Crystal record: ZrTa2Ni3Si6 (Immm)

The starting structure is that of ZrMnSi2 (Immm), with Mn replaced by Ni, and the Zr on one of its sites replaced by Ta.

VASP relaxed the atoms and the lattice in PBE, with PBE PAW potentials (Si, Ni_pv, Zr_sv, Ta_pv), a 520 eV cutoff, Gaussian smearing of 0.1 eV and 5×5×5 k-points along the computed cell's own vectors. The spins are collinear and spin–orbit coupling is left out, so no moment has an orbital part. An atom's moment is the part within a sphere round it, so the atoms' moments needn't add up to the cell's.

Computing times, on virtual CPUs of a shared Intel Xeon server
Method | k-points | Work | Runs | Total CPU time
PBE (VASP) | 5×5×5 | 1 cell of 24 atoms, relaxed | 5 | 4.6 h
A total includes any relaxation, mostly from another method's geometry, and further runs for band edges, spin states, other properties or references, whose cells and meshes can differ.

The PBE formation energy is against the pure elements, each relaxed by the same method, and has no fitted corrections. In a test on known compounds, such values lay typically 0.05 eV per atom from measured enthalpies, and over 0.18 in one case of ten. It doesn't show whether the crystal is stable against other compounds.

The crystal is orthorhombic, Immm (No. 71), with a = 5.110 Å, b = 7.576 Å, c = 17.009 Å. These and the sites are of the conventional cell, and the computed one has 24 atoms.

Element | Site | Position | Spin moment in PBE (μB)
Si | 4e | 0.2331, 0, 0 | 0.00
Si | 4f | 0.2338, 1/2, 0 | 0.00
Si | 4i | 0, 0, 0.2034 | 0.00
Si | 4j | 0, 1/2, 0.2101 | 0.00
Si | 8l | 0, 0.3493, 0.3626 | 0.00
Ni | 8k | 1/4, 1/4, 1/4 | 0.00
Ni | 4h | 1/2, 0.2473, 0 | 0.00
Zr | 4i | 0, 0, 0.3616 | 0.00
Ta | 8l | 0, 0.2521, 0.0937 | 0.00

Net spin moment of the 24-atom cell: PBE gives 0.00 μB
Formation energy: PBE gives −0.588 eV/atom
Volume: PBE gives 13.72 Å³ per atom

In PBE the state given has no atom with a moment of 0.1 μB or more, and no gap or one of under 0.1 eV. Its spins started with sizes of 1.5 μB on Ni. The crystal was first relaxed from a start with parallel spins, and two other patterns of signs were then tried at that geometry. Both ended with much the same moments as the first. An order that wasn't tried may lie lower. The relaxation kept the symmetry of the atoms and their starting spins. Any distortions of under 0.02 Å were then averaged out.